Computed properties of Cu3AgSn4Sb4 (P-43m)

Cu3AgSn4Sb4 was derived from CuSnSb (F-43m) by replacing 25% of the Cu by Ag in an ordered pattern.

Our DFT code relaxed the cell in r2SCAN, with our DFT code's soft PAW datasets, plane waves to 500 eV, Gaussian smearing of 0.02 eV. A copy was also relaxed with the hybrid HSE06 (VASP), PBEsol (our DFT code) and the machine-learned potential MACE-MPA-0+D3(BJ).

Computing times, on virtual CPUs of a shared AMD EPYC server
Method | k-points | One run
r2SCAN (our DFT code) | 4×4×4 | 37 s on 1 CPU
PBEsol (our DFT code) | 4×4×4 | 28 s on 1 CPU
HSE06 (VASP) | 3×3×3 | not given
SOGGA11-X (VASP) | 3×3×3 | not given
MACE-MPA-0+D3(BJ) | n/a | under 1 s on 1 CPU
One run is the wall time to compute the 12-atom cell from scratch, at fixed geometry with those k-points, plus any analysis of its bands, orbitals and charges, which differs between methods. Semilocal runs correct the energies, forces and stresses of HSE06 (VASP) and SOGGA11-X (VASP) for a coarse k-mesh, and a single run's time leaves them out.

Cubic, P-43m (No. 215), with a = 6.598 Å
Ag 1a (0, 0, 0)
Cu 3c (0, 1/2, 1/2)
Sn 4e (0.259, 0.259, 0.741)
Sb 4e (0.257, 0.257, 0.257)

At 0 K, r2SCAN finds no imaginary vibration at the zone centre, though local-orbital PBEsol in the program CP2K finds it unstable, with imaginary vibration at the zone centre (down to 140i cm⁻¹). In r2SCAN it is unstable against its elements.

Method | Formation energy (eV/atom) | Volume per atom (Å³) | Bulk modulus (GPa) | Shear modulus (GPa)
r2SCAN | 0.135 | 23.93 | n/a | n/a
HSE06 | 0.066 | 24.04 | n/a | n/a
PBEsol | 0.053 | 23.24 | 71 | 5
MACE-MPA-0+D3(BJ) | 0.066 | 23.75 | 66 | 5

It has no band gap in r2SCAN. It has none in HSE06 either.